AgSnN (P63mc)

The starting structure is that of LiSnN (P6_3mc), with Li replaced by Ag.

How was it computed?
PBE: plane-wave DFT (VASP), gave the structure
PET-OMat-S: machine-learned potential, relaxed for itself

Computing times, on virtual CPUs of a shared server
Method | k-points | One run
PBE (VASP) | 14×14×4 | 93 s on 1 CPU
SCAN (VASP) | 14×14×4 | 4.6 min on 1 CPU
PET-OMat-S | n/a | under 1 s on 1 CPU
One run is the wall time to compute the 6-atom cell from scratch, at fixed geometry with those k-points, plus any analysis of its bands, orbitals and charges, which differs between methods.

A machine-learned potential finds that this structure, once disturbed, distorts and gains at least 179 meV per atom. The density of states is a broadened average over interpolated bands, and can be 20% or more from the value at the Fermi level itself. The orbitals' densities at the program's own Fermi level add up to more than the PBE density of states. Two such values in three are over 10% too low, and some by half.

Where are the atoms?
The crystal is hexagonal (P63mc). Its primitive cell in extended XYZ format, in Å:
6
Lattice="3.3063 0 0 -1.6531 2.8633 0 0 0 10.7317" pbc="T T T"
N 0 1.909 6.262
N 1.653 0.954 0.897
Ag 1.653 0.954 8.296
Ag 0 1.909 2.93
Sn 0 0 5.238
Sn 0 0 10.604

What does the calculation predict?
Formation energy (eV/atom): PBE gives 0.435, PET-OMat-S gives 0.398
Volume per atom (Å³): PBE gives 16.93, PET-OMat-S gives 16.94
Density of states at E_F (states/eV per atom): PBE gives 0.04

It has no band gap in PBE.

What is known of its stability?
At 0 K, PET-OMat-S finds it unstable, with imaginary vibration at the zone centre (down to 51i cm⁻¹). In PBE it is unstable against its elements.